Relaxed structures: MgSnGe2O6

Films of MgSnGe2O6 with (001) faces were cut to different thicknesses. Each has the bulk's composition, and bare surfaces. Indices refer to the conventional cell of the ordered crystal (C2/c). The in-plane lattice was held at the bulk's, and all atoms relaxed.

MgSnGe2O6 (C2/c), relaxed in HSE06:
{"group": "C2/c", "cell": {"a": 10.835, "b": 10.094, "c": 5.656, "beta": 109.33}, "sites": [["Ge", "8f", 0.2198, 0.0954, 0.202], ["Mg", "4e", 0, 0.2182, 0.75], ["O", "8f", 0.0879, 0.2042, 0.1132], ["O", "8f", 0.1338, 0.3253, 0.6619], ["O", "8f", 0.1916, 0.0312, 0.8937], ["Sn", "4e", 0, 0.3587, 0.25]]}

MgSnGe2O6 (C2/c), relaxed in PBEsol:
{"group": "C2/c", "cell": {"a": 10.766, "b": 9.879, "c": 5.654, "beta": 108.83}, "sites": [["Ge", "8f", 0.2156, 0.0962, 0.2004], ["Mg", "4e", 0, 0.2119, 0.75], ["O", "8f", 0.0891, 0.2151, 0.1147], ["O", "8f", 0.1323, 0.3325, 0.6591], ["O", "8f", 0.176, 0.0359, 0.8802], ["Sn", "4e", 0, 0.3732, 0.25]]}

MgSnGe2O6 (C2/c), relaxed in r2SCAN:
{"group": "C2/c", "cell": {"a": 10.765, "b": 9.975, "c": 5.628, "beta": 108.81}, "sites": [["Ge", "8f", 0.2193, 0.0968, 0.2035], ["Mg", "4e", 0, 0.211, 0.75], ["O", "8f", 0.0884, 0.2083, 0.1151], ["O", "8f", 0.1333, 0.3242, 0.6585], ["O", "8f", 0.1863, 0.0333, 0.8894], ["Sn", "4e", 0, 0.3647, 0.25]]}

MgSnGe2O6 (C2/c), relaxed in r2SCAN+rVV10:
{"group": "C2/c", "cell": {"a": 10.714, "b": 9.85, "c": 5.597, "beta": 108.5}, "sites": [["Ge", "8f", 0.2181, 0.0982, 0.205], ["Mg", "4e", 0, 0.2078, 0.75], ["O", "8f", 0.089, 0.213, 0.1159], ["O", "8f", 0.1336, 0.324, 0.6553], ["O", "8f", 0.1817, 0.0338, 0.8881], ["Sn", "4e", 0, 0.3706, 0.25]]}

The (001) surface of MgSnGe2O6 (C2/c), 5.4 Å film, relaxed in HSE06:
20
Lattice="7.4034 0.0525 0 -0.5766 7.3811 0 0 0 17.1238" pbc="T T F"
O 1.253 1.114 6.618
Sn 1.297 3.151 6.632
O 4.457 4.888 6.658
O 4.146 2.056 7.549
Ge 5.114 3.597 7.543
Mg 4.063 6.504 7.6
O 6.805 3.198 7.677
O 6.866 6.183 7.819
Ge 1.255 0.044 7.94
O 2.278 6.811 8.35
O 1.843 3.107 8.774
Ge 3.443 2.493 9.184
O 4.658 3.788 9.305
O 4.72 6.773 9.447
Mg 0.058 3.414 9.523
O 0.552 0.481 9.575
Ge 6.41 6.373 9.58
O 3.445 1.423 10.505
O -0.335 5.03 10.466
Sn 2.825 6.767 10.492

The (001) surface of MgSnGe2O6 (C2/c), 5.4 Å film, relaxed in PBEsol:
20
Lattice="7.3056 -0.0023 0 -0.6229 7.279 0 0 0 17.1238" pbc="T T F"
O 1.318 1.253 6.497
Sn 1.487 3.307 6.68
O 4.186 4.696 6.857
O 4.202 1.811 7.617
O 6.814 3.213 7.603
Ge 5.085 3.45 7.617
Mg 3.973 6.52 7.595
O 6.467 6.303 7.669
Ge 1.146 0.212 7.845
O 2.07 6.714 8.288
O 1.925 3.031 8.835
Ge 3.472 2.254 9.279
O 0.416 0.655 9.506
Mg 0.022 3.226 9.529
O 4.833 3.439 9.455
Ge 6.216 6.293 9.507
O 4.486 6.53 9.52
O -0.191 5.049 10.267
Sn 2.507 6.438 10.444
O 3.3 1.213 10.627

The (001) surface of MgSnGe2O6 (C2/c), 5.4 Å film, relaxed in r2SCAN:
20
Lattice="7.3378 0.032 0 -0.5914 7.314 0 0 0 17.1238" pbc="T T F"
O 1.308 1.231 6.551
Sn 1.398 3.278 6.668
O 4.295 4.779 6.82
O 4.201 1.896 7.608
O 6.812 3.216 7.648
Ge 5.098 3.508 7.615
Mg 4.008 6.552 7.577
O 6.627 6.296 7.699
Ge 1.187 0.165 7.873
O 2.152 6.754 8.311
O 1.906 3.061 8.812
Ge 3.463 2.336 9.25
O 4.769 3.551 9.425
O 0.448 0.605 9.516
Mg 0.05 3.263 9.547
Ge 6.298 6.339 9.509
O 4.583 6.631 9.475
O -0.237 5.036 10.304
Sn 2.661 6.537 10.455
O 3.341 1.27 10.572

The (001) surface of MgSnGe2O6 (C2/c), 5.4 Å film, relaxed in r2SCAN+rVV10:
20
Lattice="7.2766 0.005 0 -0.6131 7.2508 0 0 0 17.1238" pbc="T T F"
O 1.332 1.277 6.526
Sn 1.439 3.328 6.687
O 4.192 4.695 6.895
O 4.201 1.796 7.637
O 6.78 3.19 7.629
Ge 5.064 3.435 7.638
Mg 3.956 6.534 7.577
O 6.469 6.295 7.662
Ge 1.152 0.215 7.843
O 2.064 6.682 8.297
O 1.925 3.03 8.827
Ge 3.45 2.246 9.281
O 0.401 0.665 9.487
Mg 0.033 3.178 9.547
O 4.797 3.423 9.462
Ge 6.202 6.282 9.486
O 4.485 6.527 9.495
O -0.204 5.018 10.229
Sn 2.549 6.385 10.437
O 3.27 1.185 10.598

The (001) surface of MgSnGe2O6 (C2/c), 8.0 Å film, relaxed in HSE06:
30
Lattice="7.4034 0.0525 0 -0.5766 7.3811 0 0 0 19.7995" pbc="T T F"
O 1.215 1.641 6.422
O 5.149 1.559 6.722
Sn 1.284 3.647 6.86
O 4.537 4.592 6.866
Mg 4.262 7.053 7.184
Ge 5.285 3.144 7.374
Ge 1.598 0.767 7.833
O 2.415 7.16 7.835
O 6.981 3.437 8.005
O -0.206 6.984 8.416
O 1.997 2.32 8.898
O 4.562 6.591 9.085
O 4.897 2.809 9.19
Ge 6.115 6.771 9.795
Mg 6.836 2.829 9.9
Sn 2.626 6.253 9.9
Ge 3.422 2.393 10.004
O 6.981 0.895 10.61
O 3.375 0.83 10.715
O 6.164 5.345 10.901
O 3.594 3.493 11.383
O 0.027 2.973 11.794
Ge 4.65 4.816 11.967
O 3.547 6.12 11.964
Ge 7.282 1.31 12.426
Mg 3.861 0.571 12.615
O 1.385 0.635 12.934
Sn 0.143 4.694 12.94
O 5.714 1.04 13.077
O 5.553 4.508 13.377

The (001) surface of MgSnGe2O6 (C2/c), 8.0 Å film, relaxed in PBEsol:
30
Lattice="7.3056 -0.0023 0 -0.6229 7.279 0 0 0 19.7995" pbc="T T F"
O 1.23 1.658 6.366
O 5.019 1.494 6.769
Sn 1.365 3.667 6.898
O 4.366 4.538 6.871
Mg 4.179 6.823 7.201
Ge 5.183 3.099 7.386
Ge 1.546 0.743 7.78
O 2.284 6.966 7.832
O 6.885 3.439 7.989
O -0.393 6.889 8.281
O 1.918 2.326 8.881
O 4.402 6.38 9.129
O 4.828 2.823 9.234
Ge 5.982 6.617 9.785
Mg 6.808 2.828 9.9
Sn 2.464 6.055 9.9
Ge 3.348 2.329 10.015
O 6.971 0.855 10.566
O 3.246 0.735 10.671
O 6.101 5.192 10.918
O 3.537 3.279 11.518
O 0.105 2.959 11.811
Ge 4.554 4.686 12.019
O 3.387 5.953 11.967
Ge -0.09 1.235 12.413
Mg 3.706 0.55 12.599
O 1.414 0.542 12.929
Sn 0.178 4.757 12.902
O 5.631 0.932 13.03
O 5.493 4.45 13.434

The (001) surface of MgSnGe2O6 (C2/c), 8.0 Å film, relaxed in r2SCAN:
30
Lattice="7.3378 0.032 0 -0.5914 7.314 0 0 0 19.7995" pbc="T T F"
O 1.206 1.641 6.396
O 5.053 1.54 6.772
Sn 1.301 3.648 6.865
O 4.477 4.605 6.882
Mg 4.227 6.899 7.194
Ge 5.217 3.137 7.39
Ge 1.562 0.75 7.806
O 2.353 7.055 7.843
O 6.917 3.438 7.999
O -0.308 6.92 8.334
O 1.946 2.325 8.887
O 4.475 6.479 9.122
O 4.844 2.842 9.218
Ge 6.045 6.677 9.791
Mg 6.813 2.833 9.9
Sn 2.542 6.141 9.9
Ge 3.371 2.362 10.009
O 6.989 0.872 10.581
O 3.306 0.782 10.677
O 6.129 5.255 10.913
O 3.56 3.367 11.465
O 0.069 2.956 11.8
Ge 4.592 4.738 11.993
O 3.469 6.03 11.957
Ge -0.086 1.237 12.409
Mg 3.746 0.57 12.605
O 1.439 0.624 12.918
Sn 0.164 4.692 12.934
O 5.674 0.97 13.027
O 5.51 4.459 13.403

The (001) surface of MgSnGe2O6 (C2/c), 8.0 Å film, relaxed in r2SCAN+rVV10:
30
Lattice="7.2766 0.005 0 -0.6131 7.2508 0 0 0 19.7995" pbc="T T F"
O 1.203 1.651 6.39
O 4.995 1.504 6.795
Sn 1.303 3.659 6.861
O 4.387 4.558 6.895
Mg 4.167 6.791 7.206
Ge 5.157 3.102 7.406
Ge 1.532 0.749 7.799
O 2.287 6.971 7.855
O 6.852 3.432 7.996
O -0.379 6.868 8.298
O 1.901 2.316 8.894
O 4.391 6.369 9.139
O 4.797 2.82 9.235
Ge 5.965 6.586 9.784
Mg 6.786 2.826 9.9
Sn 2.465 6.04 9.9
Ge 3.325 2.323 10.015
O 6.948 0.844 10.565
O 3.242 0.736 10.661
O 6.079 5.167 10.905
O 3.532 3.277 11.502
O 0.107 2.939 11.803
O 3.408 5.942 11.944
Ge 4.55 4.666 12.001
Ge -0.077 1.222 12.393
Mg 3.682 0.549 12.593
O 1.438 0.578 12.905
Sn 0.192 4.68 12.939
O 5.62 0.93 13.005
O 5.476 4.415 13.41

The (001) surface of MgSnGe2O6 (C2/c), 10.7 Å film, relaxed in HSE06:
40
Lattice="7.4034 0.0525 0 -0.5766 7.3811 0 0 0 22.4752" pbc="T T F"
O 1.549 1.865 6.332
O 5.172 1.815 6.777
Sn 1.397 3.837 6.823
O 4.584 4.811 7.127
Mg 4.556 7.321 7.251
Ge 5.352 3.337 7.521
Ge 1.914 0.942 7.729
O 2.659 7.218 7.752
O 7.087 3.583 7.993
O -0.041 7.357 8.239
O 2.251 2.355 8.865
O 4.927 6.928 9.152
O 4.991 2.965 9.402
Sn 3.072 6.034 9.609
Ge 6.559 6.939 9.73
Mg 6.873 3.576 9.951
Ge 3.543 2.228 10.072
O 6.966 5.446 10.457
O 3.493 0.576 10.62
O 0.088 0.839 10.827
O 3.257 2.941 11.648
O -0.148 3.203 11.856
O 3.206 5.767 12.018
Ge 7.206 1.604 12.403
Mg 3.875 0.256 12.524
Ge 3.613 4.274 12.745
Sn -0.304 5.126 12.866
O 5.757 0.867 13.073
O 5.245 4.285 13.323
O 1.094 1.424 13.61
O 2.81 3.803 14.236
O 3.662 0.248 14.482
Ge 1.431 2.838 14.746
O 0.11 3.943 14.723
Ge 5.396 0.494 14.954
Mg 5.617 3.892 15.224
O 5.588 6.402 15.348
O 5.577 2.017 15.698
Sn 1.372 7.324 15.652
O 1.796 1.915 16.144

The (001) surface of MgSnGe2O6 (C2/c), 10.7 Å film, relaxed in PBEsol:
40
Lattice="7.3056 -0.0023 0 -0.6229 7.279 0 0 0 22.4752" pbc="T T F"
O 1.659 1.915 6.295
O 4.988 1.646 6.818
Sn 1.568 3.906 6.836
O 4.198 4.557 7.13
Mg 4.363 7.062 7.331
Ge 5.207 3.19 7.528
Ge 1.828 0.95 7.71
O 2.436 7.005 7.838
O 6.936 3.571 7.897
O 0.311 0.098 8.103
O 2.118 2.347 8.932
O 4.745 6.589 9.221
O 4.932 2.857 9.441
Sn 2.821 5.807 9.72
Ge 6.41 6.79 9.68
Mg 6.908 3.413 9.873
Ge 3.46 2.139 10.107
O -0.2 5.361 10.357
O 3.337 0.473 10.65
O 0.019 0.936 10.716
O 3.255 2.765 11.759
O -0.063 3.227 11.825
O 2.851 5.618 12.118
Ge 7.119 1.559 12.368
Mg 3.671 0.285 12.603
Ge 3.546 4.187 12.796
Sn -0.17 5.172 12.755
O 5.647 0.841 13.034
O 5.211 4.388 13.254
O 1.155 1.353 13.543
O 2.963 3.602 14.372
O 3.643 0.127 14.578
O 0.215 3.975 14.637
Ge 1.446 2.75 14.765
Ge 5.372 0.509 14.947
Mg 5.594 3.915 15.144
O 5.758 6.42 15.345
Sn 1.083 7.073 15.64
O 5.591 2.052 15.657
O 1.614 1.786 16.18

The (001) surface of MgSnGe2O6 (C2/c), 10.7 Å film, relaxed in r2SCAN:
40
Lattice="7.3378 0.032 0 -0.5914 7.314 0 0 0 22.4752" pbc="T T F"
O 1.517 1.831 6.307
O 5.043 1.759 6.841
Sn 1.393 3.808 6.821
O 4.533 4.795 7.161
Mg 4.479 7.151 7.285
Ge 5.276 3.293 7.552
Ge 1.851 0.907 7.712
O 2.554 7.085 7.768
O 7.019 3.525 7.996
O -0.17 7.3 8.2
O 2.182 2.345 8.851
O 4.79 6.835 9.227
O 4.933 2.933 9.44
Sn 2.945 5.912 9.65
Ge 6.443 6.86 9.737
Mg 6.869 3.47 9.959
Ge 3.468 2.184 10.07
O -0.429 5.343 10.457
O 3.327 0.528 10.608
O 0.065 0.9 10.778
O 3.241 2.835 11.697
O -0.021 3.207 11.868
O 3.143 5.706 12.018
Ge 7.175 1.584 12.405
Mg 3.774 0.298 12.517
Ge 3.609 4.221 12.738
Sn -0.231 5.137 12.825
O 5.711 0.834 13.035
O 5.262 4.246 13.248
O 1.123 1.39 13.625
O 2.884 3.749 14.276
O 3.624 0.242 14.479
O 0.16 3.965 14.707
Ge 1.454 2.828 14.763
Ge 5.367 0.474 14.923
Mg 5.573 3.93 15.19
O 5.519 6.286 15.314
O 5.6 2.008 15.634
Sn 1.321 7.241 15.654
O 1.789 1.904 16.168

The (001) surface of MgSnGe2O6 (C2/c), 10.7 Å film, relaxed in r2SCAN+rVV10:
40
Lattice="7.2766 0.005 0 -0.6131 7.2508 0 0 0 22.4752" pbc="T T F"
O 1.512 1.821 6.299
Sn 1.393 3.8 6.816
O 4.952 1.703 6.886
O 4.454 4.739 7.188
Mg 4.403 7.02 7.318
Ge 5.212 3.24 7.582
Ge 1.812 0.89 7.705
O 2.463 6.972 7.788
O 6.955 3.483 7.995
O 0.348 0.007 8.175
O 2.137 2.325 8.854
O 4.681 6.734 9.278
O 4.888 2.886 9.469
Sn 2.841 5.801 9.677
Ge 6.345 6.786 9.739
Mg 6.858 3.388 9.959
Ge 3.417 2.132 10.075
O -0.401 5.312 10.449
O 3.213 0.478 10.601
O 0.037 0.948 10.747
O 3.228 2.742 11.728
O 0.052 3.211 11.874
O 3.053 5.628 12.026
Ge 7.124 1.563 12.4
Mg 3.683 0.307 12.516
Ge 3.583 4.159 12.736
Sn -0.19 5.14 12.798
O 5.653 0.808 13.007
O 5.247 4.212 13.197
O 1.127 1.364 13.621
O 2.917 3.683 14.3
O 3.587 0.212 14.48
O 0.188 3.968 14.687
Ge 1.452 2.8 14.77
Ge 5.329 0.455 14.894
Mg 5.525 3.925 15.157
O 5.474 6.207 15.287
O 5.589 1.991 15.589
Sn 1.259 7.14 15.659
O 1.753 1.869 16.177
